Relaxed structures: Al4NPAs2

In Al4NPAs2, every As atom was replaced by Sb or Bi. Each began in the structure of Al4NPAs2, and the atoms and the lattice relaxed within its symmetry.

Al4NPSb2 (Pm), relaxed in PBEsol:
{"group": "Pm", "cell": {"a": 6.357, "b": 3.852, "c": 6.833, "beta": 90.66}, "sites": [["Al", "1a", 0.0484, 0, 0.7398], ["Al", "1a", 0.5359, 0, 0.3066], ["Al", "1b", 0.4198, 0.5, 0.8493], ["Al", "1b", 0.999, 0.5, 0.1016], ["N", "1b", 0.1209, 0.5, 0.8468], ["P", "1b", 0.6289, 0.5, 0.1347], ["Sb", "1a", 0.1242, 0, 0.3427], ["Sb", "1a", 0.627, 0, 0.6786]]}

Al4NPBi2 (Pm), relaxed in PBEsol:
{"group": "Pm", "cell": {"a": 6.485, "b": 3.771, "c": 7.143, "beta": 90.3}, "sites": [["Al", "1a", 0.0601, 0, 0.7605], ["Al", "1a", 0.5321, 0, 0.2953], ["Al", "1b", 0.4152, 0.5, 0.8547], ["Al", "1b", 0.992, 0.5, 0.0929], ["Bi", "1a", 0.1179, 0, 0.3542], ["Bi", "1a", 0.6356, 0, 0.6644], ["N", "1b", 0.1232, 0.5, 0.8552], ["P", "1b", 0.628, 0.5, 0.1227]]}

Al4NPSb2 (Pm), held on the lattice of Al4NPAs2, relaxed in r2SCAN:
{"group": "Pm", "cell": {"a": 6.108, "b": 3.731, "c": 6.506, "beta": 90.34}, "sites": [["Al", "1a", 0.0526, 0, 0.7422], ["Al", "1a", 0.5345, 0, 0.3062], ["Al", "1b", 0.4199, 0.5, 0.8432], ["Al", "1b", 0.9976, 0.5, 0.106], ["N", "1b", 0.1177, 0.5, 0.8431], ["P", "1b", 0.6265, 0.5, 0.1338], ["Sb", "1a", 0.1213, 0, 0.3467], ["Sb", "1a", 0.6339, 0, 0.6789]]}

Al4NPSb2 (Pm), held on the lattice of Al4NPAs2, relaxed in PBEsol:
{"group": "Pm", "cell": {"a": 6.093, "b": 3.725, "c": 6.506, "beta": 90.46}, "sites": [["Al", "1a", 0.0548, 0, 0.7486], ["Al", "1a", 0.5345, 0, 0.3038], ["Al", "1b", 0.4183, 0.5, 0.8398], ["Al", "1b", 0.9986, 0.5, 0.1067], ["N", "1b", 0.1157, 0.5, 0.8428], ["P", "1b", 0.6262, 0.5, 0.1298], ["Sb", "1a", 0.1195, 0, 0.3516], ["Sb", "1a", 0.6364, 0, 0.6768]]}
